Relaxed structures: La3SnO2

In La3SnO2, one O atom in 10 was replaced by H, N or P. All runs used one cell of 30 atoms, in which the atoms and the lattice relaxed.

La3SnO2 (I4/mmm), relaxed in r2SCAN+D3(BJ):
{"group": "I4/mmm", "cell": {"a": 4.809, "c": 12.172}, "sites": [["La", "2a", 0, 0, 0], ["La", "4d", 0, 0.5, 0.25], ["O", "4e", 0, 0, 0.1969], ["Sn", "2b", 0, 0, 0.5]]}

La3SnO2 (I4/mmm), relaxed in HSE06:
{"group": "I4/mmm", "cell": {"a": 4.811, "c": 12.195}, "sites": [["La", "2a", 0, 0, 0], ["La", "4d", 0, 0.5, 0.25], ["O", "4e", 0, 0, 0.1971], ["Sn", "2b", 0, 0, 0.5]]}

H substituting for O in La3SnO2 (I4/mmm), 1 in 10, relaxed in r2SCAN:
{"group": "I4", "cell": {"a": 10.828, "c": 12.148}, "sites": [["H", "2a", 0, 0, 0.9991], ["La", "2a", 0, 0, 0.7992], ["La", "4b", 0, 0.5, 0.0495], ["La", "8c", 0.0982, 0.6997, 0.2996], ["La", "8c", 0.0993, 0.2006, 0.5523], ["La", "8c", 0.1015, 0.2039, 0.0498], ["O", "2a", 0, 0, 0.5998], ["O", "8c", 0.0989, 0.7025, 0.4977], ["O", "8c", 0.1016, 0.699, 0.1027], ["Sn", "2a", 0, 0, 0.2803], ["Sn", "8c", 0.0993, 0.7016, 0.8035]]}

H substituting for O in La3SnO2 (I4/mmm), 1 in 10, relaxed in PBEsol:
{"group": "I4", "cell": {"a": 10.721, "c": 11.941}, "sites": [["H", "2a", 0, 0, 0.0012], ["La", "2a", 0, 0, 0.7999], ["La", "4b", 0, 0.5, 0.0499], ["La", "8c", 0.0981, 0.6995, 0.2997], ["La", "8c", 0.0994, 0.2003, 0.5525], ["La", "8c", 0.1015, 0.2033, 0.0496], ["O", "2a", 0, 0, 0.5989], ["O", "8c", 0.0993, 0.702, 0.4989], ["O", "8c", 0.101, 0.6996, 0.1011], ["Sn", "2a", 0, 0, 0.281], ["Sn", "8c", 0.0993, 0.7017, 0.803]]}

H substituting for O in La3SnO2 (I4/mmm), 1 in 10, relaxed in r2SCAN+D3(BJ):
{"group": "I4", "cell": {"a": 10.789, "c": 12.075}, "sites": [["H", "2a", 0, 0, 0.9996], ["La", "2a", 0, 0, 0.7998], ["La", "4b", 0, 0.5, 0.0497], ["La", "8c", 0.0979, 0.6998, 0.2996], ["La", "8c", 0.0995, 0.2004, 0.5526], ["La", "8c", 0.1015, 0.2035, 0.0493], ["O", "2a", 0, 0, 0.5997], ["O", "8c", 0.0989, 0.7023, 0.498], ["O", "8c", 0.1013, 0.6993, 0.1024], ["Sn", "2a", 0, 0, 0.2809], ["Sn", "8c", 0.0994, 0.7016, 0.8033]]}

H substituting for O in La3SnO2 (I4/mmm), 1 in 10, relaxed in HSE06:
{"group": "I4", "cell": {"a": 10.796, "c": 12.109}, "sites": [["H", "2a", 0, 0, 0.9996], ["La", "2a", 0, 0, 0.7994], ["La", "4b", 0, 0.5, 0.0493], ["La", "8c", 0.0977, 0.7001, 0.2994], ["La", "8c", 0.099, 0.2008, 0.5524], ["La", "8c", 0.1017, 0.2047, 0.0494], ["O", "2a", 0, 0, 0.5992], ["O", "8c", 0.0988, 0.7031, 0.4979], ["O", "8c", 0.1021, 0.6992, 0.1025], ["Sn", "2a", 0, 0, 0.2796], ["Sn", "8c", 0.099, 0.7017, 0.8044]]}

N substituting for O in La3SnO2 (I4/mmm), 1 in 10, relaxed in r2SCAN:
{"group": "I4", "cell": {"a": 10.792, "c": 12.287}, "sites": [["La", "2a", 0, 0, 0.8034], ["La", "4b", 0, 0.5, 0.0502], ["La", "8c", 0.0986, 0.1982, 0.0494], ["La", "8c", 0.0997, 0.7005, 0.3002], ["La", "8c", 0.1016, 0.1989, 0.5506], ["N", "2a", 0, 0, 0.997], ["O", "2a", 0, 0, 0.6021], ["O", "8c", 0.0967, 0.7005, 0.4953], ["O", "8c", 0.1004, 0.6993, 0.1042], ["Sn", "2a", 0, 0, 0.3033], ["Sn", "8c", 0.1001, 0.6989, 0.7989]]}

N substituting for O in La3SnO2 (I4/mmm), 1 in 10, relaxed in PBEsol:
{"group": "I4", "cell": {"a": 10.682, "c": 12.105}, "sites": [["La", "2a", 0, 0, 0.803], ["La", "4b", 0, 0.5, 0.0501], ["La", "8c", 0.0987, 0.1985, 0.0495], ["La", "8c", 0.0998, 0.7005, 0.3002], ["La", "8c", 0.1016, 0.199, 0.5506], ["N", "2a", 0, 0, 0.997], ["O", "2a", 0, 0, 0.6013], ["O", "8c", 0.0967, 0.7006, 0.4959], ["O", "8c", 0.1005, 0.6992, 0.1037], ["Sn", "2a", 0, 0, 0.3018], ["Sn", "8c", 0.1001, 0.699, 0.7992]]}

N substituting for O in La3SnO2 (I4/mmm), 1 in 10, relaxed in r2SCAN+D3(BJ):
{"group": "I4", "cell": {"a": 10.753, "c": 12.221}, "sites": [["La", "2a", 0, 0, 0.8032], ["La", "4b", 0, 0.5, 0.0502], ["La", "8c", 0.0987, 0.1983, 0.0494], ["La", "8c", 0.0997, 0.7005, 0.3002], ["La", "8c", 0.1015, 0.1989, 0.5506], ["N", "2a", 0, 0, 0.997], ["O", "2a", 0, 0, 0.602], ["O", "8c", 0.0968, 0.7005, 0.4955], ["O", "8c", 0.1004, 0.6993, 0.104], ["Sn", "2a", 0, 0, 0.3031], ["Sn", "8c", 0.1001, 0.6989, 0.7989]]}

N substituting for O in La3SnO2 (I4/mmm), 1 in 10, relaxed in HSE06:
{"group": "I4", "cell": {"a": 10.755, "c": 12.249}, "sites": [["La", "2a", 0, 0, 0.8037], ["La", "4b", 0, 0.5, 0.0502], ["La", "8c", 0.0986, 0.1982, 0.0495], ["La", "8c", 0.0996, 0.7005, 0.3002], ["La", "8c", 0.1015, 0.1988, 0.5506], ["N", "2a", 0, 0, 0.9972], ["O", "2a", 0, 0, 0.6015], ["O", "8c", 0.0967, 0.7005, 0.4955], ["O", "8c", 0.1004, 0.6994, 0.1039], ["Sn", "2a", 0, 0, 0.303], ["Sn", "8c", 0.1001, 0.6989, 0.7988]]}

P substituting for O in La3SnO2 (I4/mmm), 1 in 10, relaxed in r2SCAN:
{"group": "I4", "cell": {"a": 10.914, "c": 12.485}, "sites": [["La", "2a", 0, 0, 0.7862], ["La", "4b", 0, 0.5, 0.05], ["La", "8c", 0.0972, 0.1996, 0.5435], ["La", "8c", 0.1029, 0.6946, 0.3], ["La", "8c", 0.1071, 0.2134, 0.0668], ["O", "2a", 0, 0, 0.5951], ["O", "8c", 0.0948, 0.7007, 0.4926], ["O", "8c", 0.1038, 0.6926, 0.1061], ["P", "2a", 0, 0, 0.0049], ["Sn", "2a", 0, 0, 0.3051], ["Sn", "8c", 0.1014, 0.6975, 0.7932]]}

P substituting for O in La3SnO2 (I4/mmm), 1 in 10, relaxed in PBEsol:
{"group": "I4", "cell": {"a": 10.805, "c": 12.277}, "sites": [["La", "2a", 0, 0, 0.786], ["La", "4b", 0, 0.5, 0.0487], ["La", "8c", 0.0979, 0.1996, 0.544], ["La", "8c", 0.1025, 0.6952, 0.2999], ["La", "8c", 0.107, 0.214, 0.0663], ["O", "2a", 0, 0, 0.5935], ["O", "8c", 0.0941, 0.7014, 0.4934], ["O", "8c", 0.1038, 0.6926, 0.1054], ["P", "2a", 0, 0, 0.0054], ["Sn", "2a", 0, 0, 0.3006], ["Sn", "8c", 0.1009, 0.6983, 0.7953]]}

P substituting for O in La3SnO2 (I4/mmm), 1 in 10, relaxed in r2SCAN+D3(BJ):
{"group": "I4", "cell": {"a": 10.874, "c": 12.411}, "sites": [["La", "2a", 0, 0, 0.7863], ["La", "4b", 0, 0.5, 0.0494], ["La", "8c", 0.0976, 0.1995, 0.5434], ["La", "8c", 0.1029, 0.6947, 0.2999], ["La", "8c", 0.1069, 0.2135, 0.0666], ["O", "2a", 0, 0, 0.5947], ["O", "8c", 0.0946, 0.7008, 0.4927], ["O", "8c", 0.1039, 0.6926, 0.1058], ["P", "2a", 0, 0, 0.0051], ["Sn", "2a", 0, 0, 0.3044], ["Sn", "8c", 0.1013, 0.6978, 0.7942]]}

P substituting for O in La3SnO2 (I4/mmm), 1 in 10, relaxed in HSE06:
{"group": "I4", "cell": {"a": 10.88, "c": 12.445}, "sites": [["La", "2a", 0, 0, 0.7861], ["La", "4b", 0, 0.5, 0.0504], ["La", "8c", 0.0971, 0.1996, 0.5437], ["La", "8c", 0.1025, 0.6947, 0.3], ["La", "8c", 0.1072, 0.213, 0.0665], ["O", "2a", 0, 0, 0.5943], ["O", "8c", 0.0948, 0.7005, 0.493], ["O", "8c", 0.1038, 0.6925, 0.1059], ["P", "2a", 0, 0, 0.0047], ["Sn", "2a", 0, 0, 0.3039], ["Sn", "8c", 0.1015, 0.6978, 0.7934]]}
